Relaxed structures: LuVO4

In LuVO4, one V atom in 4 was replaced by Ti, Sn or Ta. All runs used one cell of 24 atoms, in which the atoms and the lattice relaxed.

Ti substituting for V in LuVO4 (I41/a), 1 in 4, spin-polarized, relaxed in r2SCAN:
24
Lattice="-2.501 -2.504 -5.4729 2.501 2.504 -5.4729 4.9934 -4.9993 0" pbc="T T T"
O 1.259 -1.735 -10.067
O 3.758 -3.277 -10.02
Ti 2.495 -5.001 -8.199
Lu 4.996 -2.498 -8.186
O 3.298 -3.64 -7.266
O 1.741 -1.268 -7.322
O 0.784 -3.75 -6.38
O 5.749 -3.752 -6.374
O -0.788 -1.253 -6.38
O 4.243 -1.243 -6.374
V 0.016 -5.007 -5.474
V 4.973 -4.996 -5.474
Lu 2.517 -2.481 -5.47
Lu 7.475 -2.514 -5.47
O 1.237 -0.765 -4.594
O 3.732 -4.222 -4.547
O 6.35 -3.296 -3.663
O 3.641 -1.699 -3.663
O 1.262 -3.26 -3.64
O -1.266 -1.744 -3.64
Lu 2.499 0.002 -2.763
V -0.002 -2.502 -2.743
O 4.192 -3.859 -1.793
O 0.756 -1.232 -1.85

Ti substituting for V in LuVO4 (I41/a), 1 in 4, spin-polarized, relaxed in PBEsol:
24
Lattice="-2.4915 -2.4921 -5.4484 2.4915 2.4921 -5.4484 4.9811 -4.9823 0" pbc="T T T"
O 3.753 -3.268 -9.97
O 1.254 -1.725 -10.015
Ti 2.49 -4.983 -8.164
Lu 4.982 -2.491 -8.144
O 1.732 -1.267 -7.284
O 3.29 -3.629 -7.228
O 0.782 -3.729 -6.356
O 5.74 -3.739 -6.351
O -0.783 -1.254 -6.356
O 4.223 -1.243 -6.351
V 0.02 -4.987 -5.448
V 4.96 -4.978 -5.448
Lu 2.511 -2.476 -5.447
Lu 7.452 -2.506 -5.447
O 1.237 -0.766 -4.566
O 3.719 -4.205 -4.521
O 6.334 -3.29 -3.653
O 3.629 -1.692 -3.653
O 1.263 -3.252 -3.629
O -1.264 -1.732 -3.629
Lu 2.491 0 -2.753
V 0 -2.492 -2.732
O 4.181 -3.844 -1.779
O 0.759 -1.225 -1.836

Sn substituting for V in LuVO4 (I41/a), 1 in 4, spin-polarized, relaxed in r2SCAN:
24
Lattice="-2.5256 -2.5298 -5.4734 2.5256 2.5298 -5.4734 5.0358 -5.0441 0" pbc="T T T"
O 1.304 -1.734 -10.081
O 3.764 -3.334 -10
Sn 2.514 -5.048 -8.199
Lu 5.04 -2.518 -8.185
O 1.747 -1.273 -7.33
O 3.378 -3.592 -7.22
O 0.814 -3.827 -6.395
O 5.824 -3.807 -6.372
O -0.822 -1.225 -6.395
O 4.256 -1.23 -6.372
V 0.015 -5.069 -5.476
V 5.013 -5.027 -5.476
Lu 2.514 -2.49 -5.47
Lu 2.53 2.497 -5.47
O 1.214 -0.788 -4.607
O 3.79 -4.232 -4.526
O 6.493 -3.377 -3.705
O 3.586 -1.659 -3.705
O 1.257 -3.295 -3.637
O -1.265 -1.757 -3.637
Lu 2.522 0.004 -2.764
V -0.004 -2.526 -2.741
O 0.771 -1.249 -1.857
O 4.176 -3.974 -1.746

Sn substituting for V in LuVO4 (I41/a), 1 in 4, spin-polarized, relaxed in PBEsol:
24
Lattice="-2.5178 -2.5224 -5.4499 2.5178 2.5224 -5.4499 5.0177 -5.0269 0" pbc="T T T"
O 3.753 -3.328 -9.951
O 1.3 -1.727 -10.031
Sn 2.504 -5.031 -8.161
Lu 5.022 -2.509 -8.149
O 1.733 -1.271 -7.294
O 3.377 -3.581 -7.176
O 0.814 -3.812 -6.372
O 5.816 -3.789 -6.352
O -0.823 -1.224 -6.372
O 4.228 -1.228 -6.352
V 4.994 -5.004 -5.455
Lu 2.501 -2.484 -5.449
Lu 2.525 2.493 -5.449
O 1.208 -0.786 -4.581
O 3.774 -4.212 -4.501
O 6.475 -3.372 -3.7
O 3.569 -1.646 -3.7
O 1.256 -3.288 -3.625
O -1.264 -1.748 -3.625
V -0.004 -2.518 -2.726
Lu 2.513 0.004 -2.749
O 0.775 -1.242 -1.844
O 4.15 -3.959 -1.726
V 2.533 -2.536 -0.006

Ta substituting for V in LuVO4 (I41/a), 1 in 4, relaxed in r2SCAN:
24
Lattice="-2.5098 -2.5068 -5.4707 2.5098 2.5068 -5.4707 5.0308 -5.025 0" pbc="T T T"
O 1.273 -1.742 -10.078
O 3.741 -3.341 -9.985
Lu 5.028 -2.515 -8.184
O 3.324 -3.641 -7.252
O 1.738 -1.269 -7.33
O 0.824 -3.809 -6.398
O 5.8 -3.769 -6.356
O 4.256 -1.262 -6.356
O -0.819 -1.211 -6.398
V 5.019 -5.008 -5.467
Lu 2.505 -2.481 -5.473
V 5.037 -0.023 -5.467
Lu 2.52 2.476 -5.473
O 1.242 -0.771 -4.608
O 3.805 -4.197 -4.514
O 6.426 -3.331 -3.665
O 3.63 -1.7 -3.665
O 1.266 -3.285 -3.64
O -1.26 -1.734 -3.64
Lu 2.513 -0.003 -2.753
V 0.003 -2.51 -2.75
Ta 5.028 -2.515 -2.735
O 0.777 -1.244 -1.859
O 4.223 -3.897 -1.781

Ta substituting for V in LuVO4 (I41/a), 1 in 4, relaxed in PBEsol:
24
Lattice="-2.5016 -2.4978 -5.443 2.5016 2.4978 -5.443 5.0175 -5.01 0" pbc="T T T"
O 1.268 -1.734 -10.022
O 3.731 -3.34 -9.924
Lu 5.014 -2.509 -8.143
O 1.729 -1.268 -7.288
O 3.319 -3.627 -7.208
O 0.828 -3.797 -6.373
O -0.821 -1.206 -6.373
O 5.788 -3.754 -6.33
O 4.239 -1.263 -6.33
V 5.005 -4.991 -5.439
Lu 2.496 -2.474 -5.445
V 5.023 -0.026 -5.439
Lu 2.514 2.467 -5.445
O 1.241 -0.772 -4.579
O 3.796 -4.175 -4.481
O 6.413 -3.327 -3.653
O 3.614 -1.69 -3.653
O 1.266 -3.279 -3.628
O -1.258 -1.724 -3.628
V 0.004 -2.501 -2.737
Ta 5.014 -2.509 -2.724
Lu 2.505 -0.004 -2.738
O 4.207 -3.888 -1.765
O 0.779 -1.237 -1.845
